Relaxed structures: Hf3ZrCo4

One point defect at a time was put into Hf3ZrCo4: Hf vacancy (site 2 of 2); Co-on-Hf antisite (site 2 of 2). The perfect cell has 32 atoms. Its lattice was held, and the atoms relaxed.

A neutral Hf vacancy (site 2 of 2) in Hf3ZrCo4 (R-3m), 32-atom cell, spin-polarized, relaxed in r2SCAN:
{"group": "R3m", "cell": {"a": 8.99, "c": 22.031}, "sites": [["Co", "3a", 0, 0, 0.1183], ["Co", "3a", 0, 0, 0.3793], ["Co", "3a", 0, 0, 0.6268], ["Co", "3a", 0, 0, 0.874], ["Co", "9b", 0.0034, 0.5017, 0.375], ["Co", "9b", 0.0137, 0.5069, 0.6273], ["Co", "9b", 0.1687, 0.3374, 0.4574], ["Co", "9b", 0.1743, 0.3487, 0.2071], ["Hf", "3a", 0, 0, 0.7496], ["Hf", "3a", 0, 0, 0.9997], ["Hf", "9b", 0, 0.5, 0.7493], ["Hf", "9b", 0.0001, 0.5001, 0.2506], ["Hf", "9b", 0.0146, 0.5073, 0.9963], ["Zr", "3a", 0, 0, 0.4997], ["Zr", "9b", 0.1753, 0.3506, 0.8376]]}

A neutral Hf vacancy (site 2 of 2) in Hf3ZrCo4 (R-3m), 32-atom cell, spin-polarized, relaxed in PBEsol:
{"group": "R3m", "cell": {"a": 8.821, "c": 21.643}, "sites": [["Co", "3a", 0, 0, 0.1124], ["Co", "3a", 0, 0, 0.38], ["Co", "3a", 0, 0, 0.6289], ["Co", "3a", 0, 0, 0.8734], ["Co", "9b", 0.0075, 0.5037, 0.3754], ["Co", "9b", 0.0185, 0.5092, 0.6282], ["Co", "9b", 0.17, 0.34, 0.4572], ["Co", "9b", 0.1801, 0.3602, 0.2065], ["Hf", "3a", 0, 0, 0.7512], ["Hf", "3a", 0, 0, 0.9985], ["Hf", "9b", 0.0001, 0.5, 0.2501], ["Hf", "9b", 0.0009, 0.5004, 0.7494], ["Hf", "9b", 0.0158, 0.5079, 0.9956], ["Zr", "3a", 0, 0, 0.4989], ["Zr", "9b", 0.1814, 0.3629, 0.8397]]}

A neutral Co-on-Hf antisite (site 2 of 2) in Hf3ZrCo4 (R-3m), 32-atom cell, spin-polarized, relaxed in r2SCAN:
{"group": "R3m", "cell": {"a": 8.99, "c": 22.031}, "sites": [["Co", "3a", 0, 0, 0.1233], ["Co", "3a", 0, 0, 0.251], ["Co", "3a", 0, 0, 0.3748], ["Co", "3a", 0, 0, 0.6261], ["Co", "3a", 0, 0, 0.8749], ["Co", "9b", 0.0015, 0.5007, 0.3747], ["Co", "9b", 0.0016, 0.5008, 0.6258], ["Co", "9b", 0.1676, 0.3352, 0.4575], ["Co", "9b", 0.1678, 0.3355, 0.2087], ["Hf", "3a", 0, 0, 0.7494], ["Hf", "3a", 0, 0, 0.9999], ["Hf", "9b", 0, 0.5, 0.7493], ["Hf", "9b", 0.0001, 0.5, 0.2506], ["Hf", "9b", 0.0102, 0.5051, 0.9974], ["Zr", "3a", 0, 0, 0.4999], ["Zr", "9b", 0.1724, 0.3448, 0.8362]]}

A neutral Co-on-Hf antisite (site 2 of 2) in Hf3ZrCo4 (R-3m), 32-atom cell, spin-polarized, relaxed in PBEsol:
{"group": "R3m", "cell": {"a": 8.821, "c": 21.643}, "sites": [["Co", "3a", 0, 0, 0.1139], ["Co", "3a", 0, 0, 0.2486], ["Co", "3a", 0, 0, 0.3754], ["Co", "3a", 0, 0, 0.6272], ["Co", "3a", 0, 0, 0.8745], ["Co", "9b", 0.0035, 0.5017, 0.3747], ["Co", "9b", 0.0076, 0.5038, 0.628], ["Co", "9b", 0.1681, 0.3362, 0.4574], ["Co", "9b", 0.1769, 0.3538, 0.2091], ["Hf", "3a", 0, 0, 0.7517], ["Hf", "3a", 0, 0, 0.9979], ["Hf", "9b", 0.0008, 0.5004, 0.7492], ["Hf", "9b", 0.0158, 0.5079, 0.9954], ["Hf", "9b", 0.1667, 0.3335, 0.5831], ["Zr", "3a", 0, 0, 0.4986], ["Zr", "9b", 0.1838, 0.3677, 0.8403]]}
